Relaxed structures: HfZr3Se12

A uniaxial stress strained HfZr3Se12 along [010]. Positive strain is tensile. Indices refer to the conventional cell of the ordered crystal (Cm). The atoms and the rest of the lattice relaxed, so that the only stress is the imposed one.

HfZr3Se12 (Cm), -3% uniaxial strain along [010], relaxed in HSE06+D3 (VASP):
{"group": "Cm", "cell": {"a": 10.832, "b": 7.252, "c": 10.518, "beta": 113.62}, "sites": [["Hf", "2a", 0.0594, 0, 0.6524], ["Se", "2a", 0.0165, 0.5, 0.1746], ["Se", "2a", 0.0167, 0, 0.1739], ["Se", "2a", 0.2329, 0.5, 0.177], ["Se", "2a", 0.2338, 0, 0.1779], ["Se", "2a", 0.2705, 0, 0.5554], ["Se", "2a", 0.2723, 0.5, 0.5554], ["Se", "4b", 0.0162, 0.2479, 0.8216], ["Se", "4b", 0.2332, 0.2478, 0.8247], ["Se", "4b", 0.4792, 0.2514, 0.4463], ["Zr", "2a", 0.0598, 0.5, 0.6535], ["Zr", "4b", 0.1905, 0.25, 0.3473]]}

HfZr3Se12 (Cm), -3% uniaxial strain along [010], relaxed in rVV10 (our DFT code):
{"group": "Cm", "cell": {"a": 10.967, "b": 7.369, "c": 10.524, "beta": 114.84}, "sites": [["Hf", "2a", 0.0647, 0, 0.6603], ["Se", "2a", 0.0044, 0.5, 0.1645], ["Se", "2a", 0.0046, 0, 0.164], ["Se", "2a", 0.2287, 0.5, 0.1684], ["Se", "2a", 0.2294, 0, 0.1691], ["Se", "2a", 0.2719, 0, 0.5567], ["Se", "2a", 0.2733, 0.5, 0.5567], ["Se", "4b", 0.0202, 0.2482, 0.8305], ["Se", "4b", 0.2457, 0.2482, 0.8347], ["Se", "4b", 0.4779, 0.2512, 0.4448], ["Zr", "2a", 0.0652, 0.5, 0.6614], ["Zr", "4b", 0.1851, 0.25, 0.3395]]}

HfZr3Se12 (Cm), -3% uniaxial strain along [010], relaxed in r2SCAN+D3(BJ) (our DFT code):
{"group": "Cm", "cell": {"a": 10.892, "b": 7.277, "c": 10.363, "beta": 113.91}, "sites": [["Hf", "2a", 0.06, 0, 0.6552], ["Se", "2a", 0.0153, 0.5, 0.1673], ["Se", "2a", 0.0156, 0, 0.1666], ["Se", "2a", 0.2323, 0.5, 0.1714], ["Se", "2a", 0.2332, 0, 0.1724], ["Se", "2a", 0.2708, 0, 0.5569], ["Se", "2a", 0.2726, 0.5, 0.5568], ["Se", "4b", 0.0166, 0.248, 0.8272], ["Se", "4b", 0.2345, 0.248, 0.832], ["Se", "4b", 0.4789, 0.2514, 0.4449], ["Zr", "2a", 0.0604, 0.5, 0.6563], ["Zr", "4b", 0.1899, 0.25, 0.3446]]}

HfZr3Se12 (Cm), -1.5% uniaxial strain along [010], relaxed in HSE06+D3 (VASP):
{"group": "Cm", "cell": {"a": 10.81, "b": 7.364, "c": 10.48, "beta": 113.58}, "sites": [["Hf", "2a", 0.0593, 0, 0.6526], ["Se", "2a", 0.0171, 0.5, 0.1751], ["Se", "2a", 0.0173, 0, 0.1744], ["Se", "2a", 0.2339, 0.5, 0.1778], ["Se", "2a", 0.2347, 0, 0.1788], ["Se", "2a", 0.27, 0, 0.5543], ["Se", "2a", 0.2718, 0.5, 0.5543], ["Se", "4b", 0.0152, 0.2477, 0.8208], ["Se", "4b", 0.2326, 0.2477, 0.8241], ["Se", "4b", 0.4797, 0.2514, 0.4474], ["Zr", "2a", 0.0598, 0.5, 0.654], ["Zr", "4b", 0.1905, 0.25, 0.347]]}

HfZr3Se12 (Cm), -1.5% uniaxial strain along [010], relaxed in rVV10 (our DFT code):
{"group": "Cm", "cell": {"a": 11.012, "b": 7.483, "c": 10.442, "beta": 114.29}, "sites": [["Hf", "2a", 0.0616, 0, 0.6574], ["Se", "2a", 0.0119, 0.5, 0.1644], ["Se", "2a", 0.0121, 0, 0.1638], ["Se", "2a", 0.2334, 0.5, 0.1714], ["Se", "2a", 0.2341, 0, 0.1723], ["Se", "2a", 0.2707, 0, 0.5559], ["Se", "2a", 0.2721, 0.5, 0.5558], ["Se", "4b", 0.0158, 0.2481, 0.8274], ["Se", "4b", 0.238, 0.2481, 0.835], ["Se", "4b", 0.479, 0.2511, 0.4456], ["Zr", "2a", 0.0621, 0.5, 0.6588], ["Zr", "4b", 0.1881, 0.25, 0.3421]]}

HfZr3Se12 (Cm), -1.5% uniaxial strain along [010], relaxed in r2SCAN+D3(BJ) (our DFT code):
{"group": "Cm", "cell": {"a": 10.865, "b": 7.39, "c": 10.323, "beta": 113.97}, "sites": [["Hf", "2a", 0.0603, 0, 0.6556], ["Se", "2a", 0.0151, 0.5, 0.1673], ["Se", "2a", 0.0153, 0, 0.1666], ["Se", "2a", 0.2329, 0.5, 0.172], ["Se", "2a", 0.2337, 0, 0.173], ["Se", "2a", 0.2704, 0, 0.5558], ["Se", "2a", 0.2721, 0.5, 0.5557], ["Se", "4b", 0.0162, 0.2478, 0.8266], ["Se", "4b", 0.2347, 0.2478, 0.832], ["Se", "4b", 0.4793, 0.2514, 0.4459], ["Zr", "2a", 0.0608, 0.5, 0.6569], ["Zr", "4b", 0.1895, 0.25, 0.3439]]}

HfZr3Se12 (Cm), +1.5% uniaxial strain along [010], relaxed in HSE06+D3 (VASP):
{"group": "Cm", "cell": {"a": 10.76, "b": 7.588, "c": 10.397, "beta": 113.66}, "sites": [["Hf", "2a", 0.0595, 0, 0.6533], ["Se", "2a", 0.0172, 0.5, 0.1753], ["Se", "2a", 0.0174, 0, 0.1746], ["Se", "2a", 0.2352, 0.5, 0.1791], ["Se", "2a", 0.2359, 0, 0.1801], ["Se", "2a", 0.2692, 0, 0.5523], ["Se", "2a", 0.2709, 0.5, 0.5523], ["Se", "4b", 0.014, 0.2473, 0.8196], ["Se", "4b", 0.2326, 0.2473, 0.824], ["Se", "4b", 0.4805, 0.2513, 0.4494], ["Zr", "2a", 0.0602, 0.5, 0.6552], ["Zr", "4b", 0.1902, 0.25, 0.346]]}

HfZr3Se12 (Cm), +1.5% uniaxial strain along [010], relaxed in rVV10 (our DFT code):
{"group": "Cm", "cell": {"a": 10.958, "b": 7.711, "c": 10.346, "beta": 114.33}, "sites": [["Hf", "2a", 0.0617, 0, 0.6582], ["Se", "2a", 0.0124, 0.5, 0.1635], ["Se", "2a", 0.0125, 0, 0.1629], ["Se", "2a", 0.2354, 0.5, 0.173], ["Se", "2a", 0.2362, 0, 0.174], ["Se", "2a", 0.2698, 0, 0.554], ["Se", "2a", 0.2711, 0.5, 0.5539], ["Se", "4b", 0.0138, 0.2478, 0.8258], ["Se", "4b", 0.2376, 0.2478, 0.8359], ["Se", "4b", 0.48, 0.2511, 0.4475], ["Zr", "2a", 0.0624, 0.5, 0.6603], ["Zr", "4b", 0.1879, 0.2501, 0.3408]]}

HfZr3Se12 (Cm), +1.5% uniaxial strain along [010], relaxed in r2SCAN+D3(BJ) (our DFT code):
{"group": "Cm", "cell": {"a": 10.815, "b": 7.615, "c": 10.237, "beta": 114.04}, "sites": [["Hf", "2a", 0.0605, 0, 0.6564], ["Se", "2a", 0.0152, 0.5, 0.1673], ["Se", "2a", 0.0155, 0, 0.1666], ["Se", "2a", 0.2342, 0.5, 0.1732], ["Se", "2a", 0.235, 0, 0.1743], ["Se", "2a", 0.2696, 0, 0.5538], ["Se", "2a", 0.2712, 0.5, 0.5537], ["Se", "4b", 0.015, 0.2475, 0.8255], ["Se", "4b", 0.2345, 0.2475, 0.8321], ["Se", "4b", 0.4801, 0.2513, 0.4479], ["Zr", "2a", 0.0611, 0.5, 0.6583], ["Zr", "4b", 0.1892, 0.25, 0.3428]]}

HfZr3Se12 (Cm), +3% uniaxial strain along [010], relaxed in HSE06+D3 (VASP):
{"group": "Cm", "cell": {"a": 10.734, "b": 7.7, "c": 10.356, "beta": 113.72}, "sites": [["Hf", "2a", 0.0597, 0, 0.6537], ["Se", "2a", 0.0171, 0.5, 0.1753], ["Se", "2a", 0.0172, 0, 0.1745], ["Se", "2a", 0.2357, 0.5, 0.1798], ["Se", "2a", 0.2365, 0, 0.1808], ["Se", "2a", 0.2688, 0, 0.5513], ["Se", "2a", 0.2704, 0.5, 0.5513], ["Se", "4b", 0.0135, 0.2472, 0.819], ["Se", "4b", 0.2327, 0.2472, 0.824], ["Se", "4b", 0.4809, 0.2514, 0.4504], ["Zr", "2a", 0.0605, 0.5, 0.6558], ["Zr", "4b", 0.1899, 0.25, 0.3454]]}

HfZr3Se12 (Cm), +3% uniaxial strain along [010], relaxed in rVV10 (our DFT code):
{"group": "Cm", "cell": {"a": 10.93, "b": 7.825, "c": 10.298, "beta": 114.41}, "sites": [["Hf", "2a", 0.0619, 0, 0.6588], ["Se", "2a", 0.0123, 0.5, 0.1624], ["Se", "2a", 0.0125, 0, 0.1619], ["Se", "2a", 0.2365, 0.5, 0.174], ["Se", "2a", 0.2373, 0, 0.1751], ["Se", "2a", 0.2693, 0, 0.5531], ["Se", "2a", 0.2706, 0.5, 0.5529], ["Se", "4b", 0.0127, 0.2476, 0.8248], ["Se", "4b", 0.2376, 0.2476, 0.837], ["Se", "4b", 0.4805, 0.2511, 0.4485], ["Zr", "2a", 0.0627, 0.5, 0.6611], ["Zr", "4b", 0.1877, 0.2501, 0.3401]]}

HfZr3Se12 (Cm), +3% uniaxial strain along [010], relaxed in r2SCAN+D3(BJ) (our DFT code):
{"group": "Cm", "cell": {"a": 10.788, "b": 7.728, "c": 10.193, "beta": 114.1}, "sites": [["Hf", "2a", 0.0606, 0, 0.6568], ["Se", "2a", 0.0151, 0.5, 0.167], ["Se", "2a", 0.0153, 0, 0.1663], ["Se", "2a", 0.2348, 0.5, 0.1738], ["Se", "2a", 0.2356, 0, 0.1749], ["Se", "2a", 0.2692, 0, 0.5529], ["Se", "2a", 0.2707, 0.5, 0.5528], ["Se", "4b", 0.0144, 0.2473, 0.8249], ["Se", "4b", 0.2347, 0.2473, 0.8324], ["Se", "4b", 0.4805, 0.2513, 0.4488], ["Zr", "2a", 0.0614, 0.5, 0.659], ["Zr", "4b", 0.189, 0.25, 0.3422]]}

HfZr3Se12 (Cm), +3% uniaxial strain along [010], other dimensions held, relaxed in HSE06+D3 (VASP):
{"group": "Cm", "cell": {"a": 10.785, "b": 7.7, "c": 10.43, "beta": 113.6}, "sites": [["Hf", "2a", 0.0591, 0, 0.6523], ["Se", "2a", 0.0186, 0.5, 0.1785], ["Se", "2a", 0.0188, 0, 0.1777], ["Se", "2a", 0.2357, 0.5, 0.1817], ["Se", "2a", 0.2365, 0, 0.1827], ["Se", "2a", 0.2688, 0, 0.5512], ["Se", "2a", 0.2704, 0.5, 0.5511], ["Se", "4b", 0.0135, 0.2472, 0.817], ["Se", "4b", 0.2311, 0.2472, 0.8209], ["Se", "4b", 0.481, 0.2514, 0.4505], ["Zr", "2a", 0.0599, 0.5, 0.6544], ["Zr", "4b", 0.1906, 0.25, 0.3469]]}

HfZr3Se12 (Cm), +3% uniaxial strain along [010], other dimensions held, relaxed in rVV10 (our DFT code):
{"group": "Cm", "cell": {"a": 10.987, "b": 7.825, "c": 10.402, "beta": 114.41}, "sites": [["Hf", "2a", 0.0616, 0, 0.6572], ["Se", "2a", 0.013, 0.5, 0.1667], ["Se", "2a", 0.0131, 0, 0.1661], ["Se", "2a", 0.2349, 0.5, 0.1752], ["Se", "2a", 0.2356, 0, 0.1763], ["Se", "2a", 0.2694, 0, 0.5527], ["Se", "2a", 0.2707, 0.5, 0.5526], ["Se", "4b", 0.0144, 0.2476, 0.8236], ["Se", "4b", 0.2369, 0.2476, 0.8327], ["Se", "4b", 0.4803, 0.2511, 0.4488], ["Zr", "2a", 0.0624, 0.5, 0.6594], ["Zr", "4b", 0.188, 0.2501, 0.3418]]}

HfZr3Se12 (Cm), +3% uniaxial strain along [010], other dimensions held, relaxed in r2SCAN+D3(BJ) (our DFT code):
{"group": "Cm", "cell": {"a": 10.842, "b": 7.728, "c": 10.282, "beta": 114.01}, "sites": [["Hf", "2a", 0.06, 0, 0.6553], ["Se", "2a", 0.0164, 0.5, 0.1705], ["Se", "2a", 0.0166, 0, 0.1698], ["Se", "2a", 0.2343, 0.5, 0.1755], ["Se", "2a", 0.2352, 0, 0.1766], ["Se", "2a", 0.2692, 0, 0.5526], ["Se", "2a", 0.2707, 0.5, 0.5525], ["Se", "4b", 0.0148, 0.2474, 0.8232], ["Se", "4b", 0.2334, 0.2473, 0.8289], ["Se", "4b", 0.4806, 0.2514, 0.4491], ["Zr", "2a", 0.0608, 0.5, 0.6575], ["Zr", "4b", 0.1896, 0.25, 0.3437]]}
